PbCr2SiO6 (P4mm)

PbCr2SiO6 was built from PbTi2GeO6 (P4mm; itself made from PbTiO3 by substitution) by replacing Ti by Cr, then replacing Ge by Si.

Structure relaxed by rev-vdW-DF2 in the program VASP.

Computing times, on virtual CPUs of a shared server
Method | k-points | One run
rev-vdW-DF2 (VASP) | 8×8×3 | 3.5 min on 4 CPUs
r2SCAN (VASP) | 8×8×3 | 11 min on 2 CPUs
One run is the wall time to compute the 10-atom cell from scratch, at fixed geometry with those k-points, plus any analysis of its bands, orbitals and charges, which differs between methods.

A machine-learned potential finds that this structure, once disturbed, distorts and gains at least 404 meV per atom. The density of states is a broadened average over interpolated bands, and can be 20% or more from the value at the Fermi level itself. rev-vdW-DF2 often misses the gap of magnetic compounds like this one. The spins were started parallel, and another order may lie lower.

The crystal is tetragonal, P4mm (No. 99), with a = 3.676 Å, c = 9.166 Å. Its sites are O 2c (0, 1/2, 0.220), 1b (1/2, 1/2, 0.470), 2c (0, 1/2, 0.751), 1b (1/2, 1/2, 0.995); Cr 1b (1/2, 1/2, 0.283), 1b (1/2, 1/2, 0.815); Si 1a (0, 0, 0.108); Pb 1a (0, 0, 0.577).

Property | rev-vdW-DF2
Formation energy (eV/atom) | −1.622
Spin moment per atom (μB) | 0.40
Volume per atom (Å³) | 12.39
Density of states at E_F (states/eV per atom) | 0.37

It has no band gap in rev-vdW-DF2, and the states at the Fermi level are mainly Cr d and O p.